Relaxed structures: PbGaBO4

In PbGaBO4, one Ga atom in 4 was replaced by Si or Ge. All runs used one cell of 28 atoms, in which the atoms and the lattice relaxed.

PbGaBO4 (Pnma), relaxed in r2SCAN (VASP):
{"group": "Pnma", "cell": {"a": 7.047, "b": 5.918, "c": 8.261}, "sites": [["B", "4c", 0.2231, 0.75, 0.7361], ["Ga", "4a", 0, 0, 0], ["O", "4c", 0.1018, 0.75, 0.1148], ["O", "4c", 0.1765, 0.25, 0.0927], ["O", "8d", 0.1712, 0.5475, 0.8072], ["Pb", "4c", 0.0638, 0.25, 0.6404]]}

PbGaBO4 (Pnma), relaxed in PBEsol (Quantum ESPRESSO):
{"group": "Pnma", "cell": {"a": 6.952, "b": 5.912, "c": 8.303}, "sites": [["B", "4c", 0.2217, 0.75, 0.7351], ["Ga", "4a", 0, 0, 0], ["O", "4c", 0.1045, 0.75, 0.1136], ["O", "4c", 0.1806, 0.25, 0.09], ["O", "8d", 0.1714, 0.5466, 0.8065], ["Pb", "4c", 0.0573, 0.25, 0.6418]]}

Si substituting for Ga in PbGaBO4 (Pnma), 1 in 4, relaxed in r2SCAN (VASP):
28
Lattice="0.0131 -5.8379 -0.0442 -6.8661 0.0155 0.0529 0.062 -0.0622 -8.1321" pbc="T T T"
O -1.035 -1.378 -7.357
O -0.59 -4.574 -7.255
Pb -3.126 -4.396 -7.039
O -5.513 -2.717 -6.676
O -5.588 -0.311 -6.748
B -1.817 -1.429 -6.208
B -5.242 -1.494 -6.109
O -2.186 -2.658 -5.703
O -2.226 -0.259 -5.624
Pb -6.606 -4.396 -4.966
O -4.152 -4.39 -4.984
O -4.624 -1.459 -4.866
Ga -3.395 -2.942 -4.062
Ga -3.402 -0.023 -4.04
O -2.167 -4.425 -3.258
Pb -0.185 -1.489 -3.158
O -2.639 -1.495 -3.139
O -4.564 -5.626 -2.499
O -4.605 -3.227 -2.421
B -1.548 -4.391 -2.014
B -4.974 -4.455 -1.915
O -1.203 -5.574 -1.375
O -1.278 -3.168 -1.448
Pb -3.665 -1.488 -1.084
O -6.201 -1.31 -0.869
O -5.756 -4.506 -0.767
Ga 0.007 -2.919 -0.022
Si 0 0 0

Si substituting for Ga in PbGaBO4 (Pnma), 1 in 4, relaxed in PBEsol (Quantum ESPRESSO):
28
Lattice="0.0138 -5.8318 -0.0445 -6.8128 0.0165 0.0533 0.062 -0.0625 -8.1449" pbc="T T T"
O -1.044 -1.376 -7.388
O -0.603 -4.567 -7.27
Pb -3.109 -4.392 -7.052
O -5.477 -2.722 -6.671
O -5.547 -0.306 -6.747
B -1.803 -1.428 -6.22
B -5.21 -1.494 -6.109
O -2.159 -2.661 -5.712
O -2.198 -0.252 -5.631
Pb -6.566 -4.392 -4.983
O -4.129 -4.385 -4.992
O -4.602 -1.46 -4.859
Ga -3.369 -2.939 -4.068
Ga -3.375 -0.023 -4.046
O -2.135 -4.418 -3.277
Pb -0.171 -1.486 -3.153
O -2.608 -1.493 -3.144
O -4.539 -5.626 -2.505
O -4.578 -3.217 -2.424
B -1.527 -4.384 -2.027
B -4.934 -4.45 -1.916
O -1.26 -3.156 -1.465
O -1.19 -5.572 -1.389
Pb -3.628 -1.486 -1.084
O -6.134 -1.311 -0.866
O -5.693 -4.502 -0.748
Ga 0.007 -2.916 -0.022
Si 0 0 0

Ge substituting for Ga in PbGaBO4 (Pnma), 1 in 4, relaxed in r2SCAN (VASP):
28
Lattice="0.0049 -5.8959 -0.0259 -6.8662 0.0056 0.0474 0.0552 -0.0364 -8.2095" pbc="T T T"
O -1.087 -1.448 -7.408
O -0.626 -4.524 -7.264
Pb -3.183 -4.43 -7.063
O -5.524 -0.3 -6.759
O -5.515 -2.714 -6.727
B -1.86 -1.463 -6.25
B -5.228 -1.509 -6.137
O -2.229 -2.682 -5.726
O -2.254 -0.275 -5.69
Pb -6.62 -4.425 -4.983
O -4.17 -4.432 -5.001
O -4.636 -1.483 -4.879
Ga -3.403 -2.963 -4.094
Ga -3.405 -0.015 -4.081
O -2.17 -4.443 -3.309
O -2.636 -1.495 -3.187
Pb -0.186 -1.501 -3.205
O -4.552 -5.652 -2.498
O -4.577 -3.245 -2.462
B -1.578 -4.418 -2.051
B -4.946 -4.464 -1.938
O -1.292 -3.213 -1.461
O -1.282 -5.626 -1.429
Pb -3.624 -1.497 -1.125
O -6.181 -1.403 -0.924
O -5.719 -4.479 -0.78
Ga 0.002 -2.948 -0.013
Ge 0 0 0

Ge substituting for Ga in PbGaBO4 (Pnma), 1 in 4, relaxed in PBEsol (Quantum ESPRESSO):
28
Lattice="0.003 -5.8909 -0.0261 -6.8162 0.0035 0.0447 0.0515 -0.0365 -8.2237" pbc="T T T"
O -1.105 -1.45 -7.442
O -0.642 -4.517 -7.279
Pb -3.162 -4.428 -7.075
O -5.489 -0.298 -6.759
O -5.486 -2.721 -6.725
B -1.849 -1.464 -6.263
B -5.202 -1.511 -6.139
O -2.204 -2.688 -5.734
O -2.227 -0.27 -5.699
Pb -6.582 -4.422 -5.003
O -4.15 -4.43 -5.012
O -4.618 -1.484 -4.877
Ga -3.381 -2.962 -4.103
Ga -3.382 -0.017 -4.089
O -2.144 -4.439 -3.328
O -2.611 -1.494 -3.193
Pb -0.18 -1.502 -3.202
O -4.535 -5.653 -2.507
O -4.558 -3.236 -2.471
B -1.559 -4.413 -2.066
B -4.912 -4.459 -1.942
O -1.275 -3.203 -1.48
O -1.273 -5.626 -1.446
Pb -3.599 -1.496 -1.13
O -6.119 -1.407 -0.926
O -5.657 -4.474 -0.763
Ga 0.002 -2.945 -0.013
Ge 0 0 0
